Relaxed structures: Ta2NbC2Si

Films of Ta2NbC2Si with (110) faces were cut to different thicknesses. Each has the bulk's composition, and bare surfaces. Indices refer to the conventional cell of the ordered crystal (I4mm). The in-plane lattice was held at the bulk's, and all atoms relaxed.

The (110) surface of Ta2NbC2Si (I4mm), 4.4 Å film, relaxed in PBE (VASP):
12
Lattice="4.3745 0 0 -2.1872 8.8775 0 0 0 15.1858" pbc="T T F"
Si 0 0.169 5.87
C 2.187 3.083 6.34
Nb 0 3.069 6.543
C 0 5.305 6.547
Ta 2.187 5.154 6.589
Ta 2.187 0.975 6.657
Ta 0 0.975 8.529
Nb 2.187 3.069 8.643
Ta 0 5.154 8.597
C 2.187 5.305 8.639
C 0 3.083 8.846
Si 2.187 0.169 9.316

The (110) surface of Ta2NbC2Si (I4mm), 6.6 Å film, relaxed in PBE (VASP):
18
Lattice="4.3745 0 0 -2.1872 8.8775 0 0 0 17.3715" pbc="T T F"
Si 0 0.433 5.811
C 2.187 3.105 6.386
C 0 5.277 6.459
Nb 0 3.124 6.574
Ta 2.187 5.176 6.631
Ta 2.187 0.991 6.771
Ta 0 0.811 8.686
C 0 3.061 8.686
Nb 2.187 3.148 8.686
Ta 0 5.373 8.686
C 2.187 5.449 8.686
Si 0 8.089 8.686
Ta 2.187 0.991 10.601
Ta 2.187 5.176 10.741
Nb 0 3.124 10.798
C 0 5.277 10.913
C 2.187 3.105 10.985
Si 0 0.433 11.56

The (110) surface of Ta2NbC2Si (I4mm), 8.7 Å film, relaxed in PBE (VASP):
24
Lattice="4.3745 0 0 -2.1872 8.8775 0 0 0 19.5573" pbc="T T F"
Si 0 0.14 6.213
C 2.187 3.111 6.388
C 0 5.294 6.413
Nb 0 3.172 6.579
Ta 2.187 5.22 6.598
Ta 2.187 1.012 6.97
C 2.187 5.515 8.64
C 0 3.188 8.662
Nb 2.187 3.248 8.722
Ta 0 5.405 8.701
Ta 0 1.029 8.818
Si 0 8.054 8.886
Ta 2.187 1.029 10.739
Si 2.187 8.054 10.672
Nb 0 3.248 10.835
C 2.187 3.188 10.896
Ta 2.187 5.405 10.856
C 0 5.515 10.918
Ta 0 1.012 12.587
Nb 2.187 3.172 12.979
Ta 0 5.22 12.959
C 2.187 5.294 13.144
C 0 3.111 13.17
Si 2.187 0.14 13.344
